Relaxed structures: CrCo2Ga

In CrCo2Ga, one Cr atom in 8 was replaced by Mn, Fe or Mo. All runs used one cell of 32 atoms, in which the atoms and the lattice relaxed.

CrCo2Ga (Fm-3m), spin-polarized, relaxed in PBEsol:
{"group": "Fm-3m", "cell": {"a": 5.643}, "sites": [["Co", "8c", 0.25, 0.25, 0.25], ["Cr", "4a", 0, 0, 0], ["Ga", "4b", 0, 0, 0.5]]}

Mn substituting for Cr in CrCo2Ga (Fm-3m), 1 in 8, spin-polarized, relaxed in PBEsol:
{"group": "Fm-3m", "cell": {"a": 11.284}, "sites": [["Co", "32f", 0.1248, 0.1248, 0.3752], ["Co", "32f", 0.1258, 0.1258, 0.1258], ["Cr", "4b", 0, 0, 0.5], ["Cr", "24d", 0, 0.25, 0.25], ["Ga", "8c", 0.25, 0.25, 0.25], ["Ga", "24e", 0, 0, 0.2498], ["Mn", "4a", 0, 0, 0]]}

Mn substituting for Cr in CrCo2Ga (Fm-3m), 1 in 8, spin-polarized, relaxed in r2SCAN:
{"group": "Fm-3m", "cell": {"a": 11.347}, "sites": [["Co", "32f", 0.1248, 0.1248, 0.3752], ["Co", "32f", 0.1257, 0.1257, 0.1257], ["Cr", "4b", 0, 0, 0.5], ["Cr", "24d", 0, 0.25, 0.25], ["Ga", "8c", 0.25, 0.25, 0.25], ["Ga", "24e", 0, 0, 0.2501], ["Mn", "4a", 0, 0, 0]]}

Fe substituting for Cr in CrCo2Ga (Fm-3m), 1 in 8, spin-polarized, relaxed in PBEsol:
{"group": "Fm-3m", "cell": {"a": 11.284}, "sites": [["Co", "32f", 0.1249, 0.1249, 0.1249], ["Co", "32f", 0.1252, 0.1252, 0.3748], ["Cr", "4b", 0, 0, 0.5], ["Cr", "24d", 0, 0.25, 0.25], ["Fe", "4a", 0, 0, 0], ["Ga", "8c", 0.25, 0.25, 0.25], ["Ga", "24e", 0, 0, 0.251]]}

Fe substituting for Cr in CrCo2Ga (Fm-3m), 1 in 8, spin-polarized, relaxed in r2SCAN:
{"group": "Fm-3m", "cell": {"a": 11.347}, "sites": [["Co", "32f", 0.1245, 0.1245, 0.1245], ["Co", "32f", 0.1253, 0.1253, 0.3747], ["Cr", "4b", 0, 0, 0.5], ["Cr", "24d", 0, 0.25, 0.25], ["Fe", "4a", 0, 0, 0], ["Ga", "8c", 0.25, 0.25, 0.25], ["Ga", "24e", 0, 0, 0.2517]]}

Mo substituting for Cr in CrCo2Ga (Fm-3m), 1 in 8, spin-polarized, relaxed in PBEsol:
{"group": "Fm-3m", "cell": {"a": 11.337}, "sites": [["Co", "32f", 0.1253, 0.1253, 0.1253], ["Co", "32f", 0.1258, 0.1258, 0.3742], ["Cr", "4b", 0, 0, 0.5], ["Cr", "24d", 0, 0.25, 0.25], ["Ga", "8c", 0.25, 0.25, 0.25], ["Ga", "24e", 0, 0, 0.253], ["Mo", "4a", 0, 0, 0]]}

Mo substituting for Cr in CrCo2Ga (Fm-3m), 1 in 8, spin-polarized, relaxed in r2SCAN:
{"group": "Fm-3m", "cell": {"a": 11.399}, "sites": [["Co", "32f", 0.1249, 0.1249, 0.1249], ["Co", "32f", 0.1256, 0.1256, 0.3744], ["Cr", "4b", 0, 0, 0.5], ["Cr", "24d", 0, 0.25, 0.25], ["Ga", "8c", 0.25, 0.25, 0.25], ["Ga", "24e", 0, 0, 0.2534], ["Mo", "4a", 0, 0, 0]]}
